Relaxed structures: Zr3MoRu2Si3

In Zr3MoRu2Si3, every Ru atom was replaced by Pd, W or Pt. Each began in the structure of Zr3MoRu2Si3, and the atoms and the lattice relaxed within its symmetry.

Zr3MoRu2Si3 (Amm2), relaxed in optPBE-vdW (VASP):
{"group": "Amm2", "cell": {"a": 3.536, "b": 11.932, "c": 6.999}, "sites": [["Mo", "2a", 0, 0, 0.7516], ["Ru", "4d", 0, 0.125, 0.1254], ["Si", "2b", 0.5, 0, 0.0072], ["Si", "4d", 0, 0.168, 0.498], ["Zr", "2b", 0.5, 0, 0.4096], ["Zr", "4e", 0.5, 0.2022, 0.7924]]}

Zr3MoRu2Si3 (Amm2), relaxed in optB86b-vdW (VASP):
{"group": "Amm2", "cell": {"a": 3.506, "b": 11.859, "c": 6.952}, "sites": [["Mo", "2a", 0, 0, 0.7515], ["Ru", "4d", 0, 0.1251, 0.1256], ["Si", "2b", 0.5, 0, 0.0069], ["Si", "4d", 0, 0.1679, 0.498], ["Zr", "2b", 0.5, 0, 0.4092], ["Zr", "4e", 0.5, 0.2022, 0.7926]]}

Zr3MoRu2Si3 (Amm2), relaxed in r2SCAN+D3(BJ) (our DFT code):
{"group": "Amm2", "cell": {"a": 3.478, "b": 11.832, "c": 6.937}, "sites": [["Mo", "2a", 0, 0, 0.7515], ["Ru", "4d", 0, 0.1249, 0.1256], ["Si", "2b", 0.5, 0, 0.0071], ["Si", "4d", 0, 0.1681, 0.4978], ["Zr", "2b", 0.5, 0, 0.4092], ["Zr", "4e", 0.5, 0.2016, 0.7926]]}

Zr3MoRu2Si3 (Amm2), relaxed in HSE06 (our DFT code):
{"group": "Amm2", "cell": {"a": 3.447, "b": 11.887, "c": 6.968}, "sites": [["Mo", "2a", 0, 0, 0.751], ["Ru", "4d", 0, 0.1246, 0.126], ["Si", "2b", 0.5, 0, 0.0057], ["Si", "4d", 0, 0.1682, 0.4981], ["Zr", "2b", 0.5, 0, 0.4088], ["Zr", "4e", 0.5, 0.2006, 0.7932]]}

Zr3MoRu2Si3 (Amm2), relaxed in HSEsol (our DFT code):
{"group": "Amm2", "cell": {"a": 3.424, "b": 11.819, "c": 6.929}, "sites": [["Mo", "2a", 0, 0, 0.751], ["Ru", "4d", 0, 0.1247, 0.1261], ["Si", "2b", 0.5, 0, 0.0059], ["Si", "4d", 0, 0.1682, 0.498], ["Zr", "2b", 0.5, 0, 0.4086], ["Zr", "4e", 0.5, 0.2005, 0.7932]]}

Zr3MoPd2Si3 (Amm2), relaxed in PBEsol (our DFT code):
{"group": "Amm2", "cell": {"a": 3.677, "b": 11.658, "c": 6.803}, "sites": [["Mo", "2a", 0, 0, 0.7527], ["Pd", "4d", 0, 0.126, 0.1243], ["Si", "2b", 0.5, 0, 0.0103], ["Si", "4d", 0, 0.1683, 0.4949], ["Zr", "2b", 0.5, 0, 0.4191], ["Zr", "4e", 0.5, 0.2022, 0.7898]]}

Zr3MoPd2Si3 (Amm2), relaxed in r2SCAN+D3(BJ) (our DFT code):
{"group": "Amm2", "cell": {"a": 3.7, "b": 11.638, "c": 6.814}, "sites": [["Mo", "2a", 0, 0, 0.7538], ["Pd", "4d", 0, 0.126, 0.1247], ["Si", "2b", 0.5, 0, 0.0107], ["Si", "4d", 0, 0.1685, 0.4947], ["Zr", "2b", 0.5, 0, 0.4194], ["Zr", "4e", 0.5, 0.2024, 0.7887]]}

Zr3MoPd2Si3 (Amm2), relaxed in HSE06 (our DFT code):
{"group": "Amm2", "cell": {"a": 3.708, "b": 11.672, "c": 6.828}, "sites": [["Mo", "2a", 0, 0, 0.7548], ["Pd", "4d", 0, 0.1265, 0.1248], ["Si", "2b", 0.5, 0, 0.0099], ["Si", "4d", 0, 0.1685, 0.4944], ["Zr", "2b", 0.5, 0, 0.4205], ["Zr", "4e", 0.5, 0.2024, 0.7882]]}

Zr3MoPd2Si3 (Amm2), relaxed in HSEsol (our DFT code):
{"group": "Amm2", "cell": {"a": 3.708, "b": 11.516, "c": 6.781}, "sites": [["Mo", "2a", 0, 0, 0.7563], ["Pd", "4d", 0, 0.126, 0.1246], ["Si", "2b", 0.5, 0, 0.0121], ["Si", "4d", 0, 0.1691, 0.4941], ["Zr", "2b", 0.5, 0, 0.4208], ["Zr", "4e", 0.5, 0.2023, 0.7867]]}

Zr3MoW2Si3 (Amm2), relaxed in PBEsol (our DFT code):
{"group": "Amm2", "cell": {"a": 3.479, "b": 12.128, "c": 7.013}, "sites": [["Mo", "2a", 0, 0, 0.7432], ["Si", "2b", 0.5, 0, 0.9977], ["Si", "4d", 0, 0.1672, 0.4997], ["W", "4d", 0, 0.1276, 0.129], ["Zr", "2b", 0.5, 0, 0.4012], ["Zr", "4e", 0.5, 0.2002, 0.8002]]}

Zr3MoW2Si3 (Amm2), relaxed in optPBE-vdW (VASP):
{"group": "Amm2", "cell": {"a": 3.536, "b": 12.254, "c": 7.09}, "sites": [["Mo", "2a", 0, 0, 0.7431], ["Si", "2b", 0.5, 0, 0.9978], ["Si", "4d", 0, 0.1674, 0.4995], ["W", "4d", 0, 0.1275, 0.1291], ["Zr", "2b", 0.5, 0, 0.4013], ["Zr", "4e", 0.5, 0.2001, 0.8003]]}

Zr3MoW2Si3 (Amm2), relaxed in optB86b-vdW (VASP):
{"group": "Amm2", "cell": {"a": 3.5, "b": 12.186, "c": 7.047}, "sites": [["Mo", "2a", 0, 0, 0.7429], ["Si", "2b", 0.5, 0, 0.9977], ["Si", "4d", 0, 0.1673, 0.4997], ["W", "4d", 0, 0.1278, 0.1292], ["Zr", "2b", 0.5, 0, 0.4009], ["Zr", "4e", 0.5, 0.2001, 0.8004]]}

Zr3MoW2Si3 (Amm2), relaxed in r2SCAN+D3(BJ) (our DFT code):
{"group": "Amm2", "cell": {"a": 3.489, "b": 12.144, "c": 7.025}, "sites": [["Mo", "2a", 0, 0, 0.7432], ["Si", "2b", 0.5, 0, 0.9981], ["Si", "4d", 0, 0.1675, 0.4993], ["W", "4d", 0, 0.1276, 0.1291], ["Zr", "2b", 0.5, 0, 0.4004], ["Zr", "4e", 0.5, 0.1995, 0.8008]]}

Zr3MoW2Si3 (Amm2), relaxed in HSE06 (our DFT code):
{"group": "Amm2", "cell": {"a": 3.486, "b": 12.175, "c": 7.048}, "sites": [["Mo", "2a", 0, 0, 0.7436], ["Si", "2b", 0.5, 0, 0.9982], ["Si", "4d", 0, 0.1672, 0.4991], ["W", "4d", 0, 0.1281, 0.1296], ["Zr", "2b", 0.5, 0, 0.3963], ["Zr", "4e", 0.5, 0.1971, 0.8023]]}

Zr3MoW2Si3 (Amm2), relaxed in HSEsol (our DFT code):
{"group": "Amm2", "cell": {"a": 3.461, "b": 12.115, "c": 7.011}, "sites": [["Mo", "2a", 0, 0, 0.7433], ["Si", "2b", 0.5, 0, 0.9981], ["Si", "4d", 0, 0.1672, 0.4993], ["W", "4d", 0, 0.1282, 0.1296], ["Zr", "2b", 0.5, 0, 0.3965], ["Zr", "4e", 0.5, 0.1973, 0.8022]]}

Zr3MoPt2Si3 (Amm2), relaxed in PBEsol (our DFT code):
{"group": "Amm2", "cell": {"a": 3.787, "b": 11.395, "c": 6.755}, "sites": [["Mo", "2a", 0, 0, 0.7575], ["Pt", "4d", 0, 0.1265, 0.1231], ["Si", "2b", 0.5, 0, 0.016], ["Si", "4d", 0, 0.1681, 0.4948], ["Zr", "2b", 0.5, 0, 0.4202], ["Zr", "4e", 0.5, 0.2024, 0.7852]]}

Zr3MoPt2Si3 (Amm2), relaxed in r2SCAN+D3(BJ) (our DFT code):
{"group": "Amm2", "cell": {"a": 3.803, "b": 11.382, "c": 6.767}, "sites": [["Mo", "2a", 0, 0, 0.7577], ["Pt", "4d", 0, 0.1268, 0.1237], ["Si", "2b", 0.5, 0, 0.0169], ["Si", "4d", 0, 0.1684, 0.4946], ["Zr", "2b", 0.5, 0, 0.4206], ["Zr", "4e", 0.5, 0.2024, 0.7841]]}

Zr3MoPt2Si3 (Amm2), relaxed in HSE06 (our DFT code):
{"group": "Amm2", "cell": {"a": 3.809, "b": 11.393, "c": 6.782}, "sites": [["Mo", "2a", 0, 0, 0.7576], ["Pt", "4d", 0, 0.1263, 0.1239], ["Si", "2b", 0.5, 0, 0.0164], ["Si", "4d", 0, 0.1686, 0.4948], ["Zr", "2b", 0.5, 0, 0.4212], ["Zr", "4e", 0.5, 0.2024, 0.7837]]}

Zr3MoPt2Si3 (Amm2), relaxed in HSEsol (our DFT code):
{"group": "Amm2", "cell": {"a": 3.789, "b": 11.317, "c": 6.741}, "sites": [["Mo", "2a", 0, 0, 0.7578], ["Pt", "4d", 0, 0.1262, 0.1238], ["Si", "2b", 0.5, 0, 0.0169], ["Si", "4d", 0, 0.1687, 0.4946], ["Zr", "2b", 0.5, 0, 0.4212], ["Zr", "4e", 0.5, 0.2023, 0.7837]]}
